Relaxed structures: SbSeCl

In SbSeCl, a fraction x of the Sb atoms was replaced by Bi. Every composition used one cell of 12 atoms with 4 of these sites, and the atoms and the lattice relaxed.

SbSeCl (P21/m), relaxed in r2SCAN+D3(BJ) (our DFT code) (doubtful: it relaxed to a cell whose proportions differ from the given one's by over 8%):
{"group": "P2_1/m", "cell": {"a": 6.393, "b": 3.999, "c": 6.672, "beta": 92.86}, "sites": [["Cl", "2e", 0.3038, 0.75, 0.3769], ["Sb", "2e", 0.0236, 0.25, 0.245], ["Se", "2e", 0.2377, 0.25, 0.9212]]}

SbSeCl (P21/m), relaxed in LDA (CP2K):
{"group": "P2_1/m", "cell": {"a": 5.886, "b": 3.962, "c": 6.816, "beta": 90.01}, "sites": [["Cl", "2e", 0.2878, 0.25, 0.5989], ["Sb", "2e", 0.0028, 0.25, 0.2368], ["Se", "2e", 0.2732, 0.75, 0.0788]]}

BiSb3Se4Cl4 (Cm), relaxed in r2SCAN+D3(BJ) (our DFT code):
{"group": "Cm", "cell": {"a": 12.317, "b": 8.094, "c": 9.349, "beta": 130.96}, "sites": [["Bi", "2a", 0.2529, 0, 0.7478], ["Cl", "2a", 0.4115, 0, 0.3551], ["Cl", "2a", 0.4556, 0.5, 0.4313], ["Cl", "4b", 0.3209, 0.2345, 0.6104], ["Sb", "2a", 0.2541, 0.5, 0.7749], ["Sb", "4b", 0.49, 0.2436, 0.2277], ["Se", "2a", 0.0318, 0, 0.0616], ["Se", "2a", 0.0501, 0.5, 0.0897], ["Se", "4b", 0.2111, 0.2589, 0.9316]]}

BiSb3Se4Cl4 (Cm), relaxed in HSE06+D3(BJ) (our DFT code):
{"group": "Cm", "cell": {"a": 11.929, "b": 8.01, "c": 9.148, "beta": 130.3}, "sites": [["Bi", "2a", 0.2537, 0, 0.7503], ["Cl", "2a", 0.4108, 0, 0.3592], ["Cl", "2a", 0.4487, 0.5, 0.4233], ["Cl", "4b", 0.3242, 0.2377, 0.6111], ["Sb", "2a", 0.2527, 0.5, 0.7727], ["Sb", "4b", 0.4913, 0.2449, 0.2293], ["Se", "2a", 0.0343, 0, 0.0602], ["Se", "2a", 0.052, 0.5, 0.0864], ["Se", "4b", 0.2085, 0.2584, 0.9336]]}

BiSb3Se4Cl4 (Cm), relaxed in LDA (CP2K):
{"group": "Cm", "cell": {"a": 11.723, "b": 7.977, "c": 9.029, "beta": 130.21}, "sites": [["Bi", "2a", 0.245, 0.5, 0.2426], ["Cl", "2a", 0.2779, 0.5, 0.5883], ["Cl", "2a", 0.2853, 0, 0.6053], ["Cl", "4b", 0.471, 0.2524, 0.4057], ["Sb", "2a", 0.2367, 0, 0.2328], ["Sb", "4b", 0.0105, 0.2517, 0.7657], ["Se", "2a", 0.2196, 0.5, 0.9112], ["Se", "2a", 0.2238, 0, 0.924], ["Se", "4b", 0.0243, 0.2443, 0.0766]]}

BiSbSe2Cl2 (Pm), relaxed in rVV10 (our DFT code):
{"group": "Pm", "cell": {"a": 6.018, "b": 4.116, "c": 7.188, "beta": 90.6}, "sites": [["Bi", "1b", 0.9923, 0.5, 0.7556], ["Cl", "1a", 0.2773, 0, 0.5925], ["Cl", "1b", 0.7261, 0.5, 0.4168], ["Sb", "1a", 0.0075, 0, 0.2252], ["Se", "1a", 0.7217, 0, 0.9224], ["Se", "1b", 0.2751, 0.5, 0.0874]]}

BiSbSe2Cl2 (Pm), relaxed in r2SCAN+D3(BJ) (our DFT code):
{"group": "Pm", "cell": {"a": 6.169, "b": 4.044, "c": 7.069, "beta": 90.52}, "sites": [["Bi", "1b", 0.9921, 0.5, 0.7513], ["Cl", "1a", 0.273, 0, 0.6062], ["Cl", "1b", 0.7309, 0.5, 0.4148], ["Sb", "1a", 0.0077, 0, 0.22], ["Se", "1a", 0.7352, 0, 0.9257], ["Se", "1b", 0.2611, 0.5, 0.0822]]}

BiSbSe2Cl2 (Pm), relaxed in HSE06+D3(BJ) (our DFT code):
{"group": "Pm", "cell": {"a": 5.964, "b": 4.011, "c": 6.99, "beta": 90.17}, "sites": [["Bi", "1b", 0.9924, 0.5, 0.7544], ["Cl", "1a", 0.2804, 0, 0.6055], ["Cl", "1b", 0.7251, 0.5, 0.4077], ["Sb", "1a", 0.007, 0, 0.2232], ["Se", "1a", 0.7275, 0, 0.9295], ["Se", "1b", 0.2676, 0.5, 0.0796]]}

BiSbSe2Cl2 (Pm), relaxed in LDA (CP2K):
{"group": "Pm", "cell": {"a": 5.844, "b": 4.01, "c": 6.958, "beta": 90.39}, "sites": [["Bi", "1b", 0.9926, 0.5, 0.7594], ["Cl", "1a", 0.2846, 0, 0.5913], ["Cl", "1b", 0.7203, 0.5, 0.4083], ["Sb", "1a", 0.0067, 0, 0.2307], ["Se", "1a", 0.7176, 0, 0.9245], ["Se", "1b", 0.2782, 0.5, 0.0858]]}

Bi3SbSe4Cl4 (Cm), relaxed in r2SCAN+D3(BJ) (our DFT code):
{"group": "Cm", "cell": {"a": 12.308, "b": 8.193, "c": 9.376, "beta": 130.6}, "sites": [["Bi", "2a", 0.2565, 0, 0.7648], ["Bi", "4b", 0.4922, 0.247, 0.2408], ["Cl", "2a", 0.2029, 0.5, 0.3809], ["Cl", "2a", 0.2178, 0, 0.4229], ["Cl", "4b", 0.0337, 0.2317, 0.585], ["Sb", "2a", 0.2746, 0.5, 0.7834], ["Se", "2a", 0.2795, 0.5, 0.0705], ["Se", "2a", 0.2846, 0, 0.0896], ["Se", "4b", 0.4662, 0.26, 0.9182]]}

Bi3SbSe4Cl4 (Cm), relaxed in HSE06+D3(BJ) (our DFT code):
{"group": "Cm", "cell": {"a": 11.881, "b": 8.113, "c": 9.201, "beta": 129.96}, "sites": [["Bi", "2a", 0.2571, 0, 0.7651], ["Bi", "4b", 0.4913, 0.2475, 0.2397], ["Cl", "2a", 0.2067, 0.5, 0.3826], ["Cl", "2a", 0.2212, 0, 0.4217], ["Cl", "4b", 0.032, 0.2354, 0.5881], ["Sb", "2a", 0.2733, 0.5, 0.7807], ["Se", "2a", 0.2735, 0.5, 0.0669], ["Se", "2a", 0.2793, 0, 0.0873], ["Se", "4b", 0.4711, 0.2595, 0.92]]}

Bi3SbSe4Cl4 (Cm), relaxed in LDA (CP2K):
{"group": "Cm", "cell": {"a": 11.656, "b": 8.08, "c": 9.089, "beta": 129.41}, "sites": [["Bi", "2a", 0.2594, 0, 0.7639], ["Bi", "4b", 0.4903, 0.2489, 0.2383], ["Cl", "2a", 0.2183, 0.5, 0.4043], ["Cl", "2a", 0.2234, 0, 0.4168], ["Cl", "4b", 0.0293, 0.2449, 0.5876], ["Sb", "2a", 0.2664, 0.5, 0.7724], ["Se", "2a", 0.2713, 0.5, 0.0742], ["Se", "2a", 0.2746, 0, 0.0854], ["Se", "4b", 0.4738, 0.2571, 0.9156]]}

BiSeCl (P21/m), relaxed in rVV10 (our DFT code):
{"group": "P2_1/m", "cell": {"a": 5.985, "b": 4.171, "c": 7.292, "beta": 90.52}, "sites": [["Bi", "2e", 0.0068, 0.25, 0.2342], ["Cl", "2e", 0.2705, 0.25, 0.5808], ["Se", "2e", 0.2824, 0.75, 0.0861]]}

BiSeCl (P21/m), relaxed in r2SCAN+D3(BJ) (our DFT code):
{"group": "P2_1/m", "cell": {"a": 6.133, "b": 4.102, "c": 7.173, "beta": 90.62}, "sites": [["Bi", "2e", 0.0066, 0.25, 0.2332], ["Cl", "2e", 0.2622, 0.25, 0.5838], ["Se", "2e", 0.2695, 0.75, 0.085]]}

BiSeCl (P21/m), relaxed in HSE06+D3(BJ) (our DFT code):
{"group": "P2_1/m", "cell": {"a": 5.913, "b": 4.067, "c": 7.107, "beta": 90.4}, "sites": [["Bi", "2e", 0.0065, 0.25, 0.2331], ["Cl", "2e", 0.2698, 0.25, 0.5845], ["Se", "2e", 0.2779, 0.75, 0.0832]]}

BiSeCl (P21/m), relaxed in LDA (CP2K):
{"group": "P2_1/m", "cell": {"a": 5.81, "b": 4.061, "c": 7.079, "beta": 90.45}, "sites": [["Bi", "2e", 0.0079, 0.25, 0.2348], ["Cl", "2e", 0.2776, 0.25, 0.5851], ["Se", "2e", 0.2861, 0.75, 0.0833]]}
